Relaxed structures: GeSi4C

A uniaxial stress strained GeSi4C along [001]. Positive strain is tensile. Indices refer to the conventional cell of the ordered crystal (Imm2). On the tetragonal axes of the simpler crystal in which Si and Ge aren't told apart, [001] is of the type <001>. The atoms and the rest of the lattice relaxed, so that the only stress is the imposed one.

GeSi4C (Imm2), -1% uniaxial strain along [001], relaxed in LDA (VASP):
{"group": "Imm2", "cell": {"a": 3.575, "b": 3.641, "c": 15.32}, "sites": [["C", "2b", 0, 0.5, 0.495], ["Ge", "2a", 0, 0, 0.5649], ["Si", "2a", 0, 0, 0.2511], ["Si", "2a", 0, 0, 0.9342], ["Si", "2b", 0, 0.5, 0.1613], ["Si", "2b", 0, 0.5, 0.8434]]}

GeSi4C (Imm2), +1% uniaxial strain along [001], relaxed in LDA (VASP):
{"group": "Imm2", "cell": {"a": 3.554, "b": 3.619, "c": 15.63}, "sites": [["C", "2a", 0, 0, 0.4953], ["Ge", "2b", 0, 0.5, 0.5652], ["Si", "2a", 0, 0, 0.1614], ["Si", "2a", 0, 0, 0.8432], ["Si", "2b", 0, 0.5, 0.2511], ["Si", "2b", 0, 0.5, 0.934]]}

GeSi4C (Imm2), +2% uniaxial strain along [001], relaxed in LDA (VASP):
{"group": "Imm2", "cell": {"a": 3.544, "b": 3.609, "c": 15.784}, "sites": [["C", "2b", 0, 0.5, 0.4954], ["Ge", "2a", 0, 0, 0.5652], ["Si", "2a", 0, 0, 0.251], ["Si", "2a", 0, 0, 0.9339], ["Si", "2b", 0, 0.5, 0.1614], ["Si", "2b", 0, 0.5, 0.8431]]}

GeSi4C (Imm2), +2% uniaxial strain along [001], other dimensions held, relaxed in LDA (VASP):
{"group": "Imm2", "cell": {"a": 3.565, "b": 3.63, "c": 15.784}, "sites": [["C", "2b", 0, 0.5, 0.4953], ["Ge", "2a", 0, 0, 0.5654], ["Si", "2a", 0, 0, 0.2511], ["Si", "2a", 0, 0, 0.9337], ["Si", "2b", 0, 0.5, 0.1615], ["Si", "2b", 0, 0.5, 0.843]]}
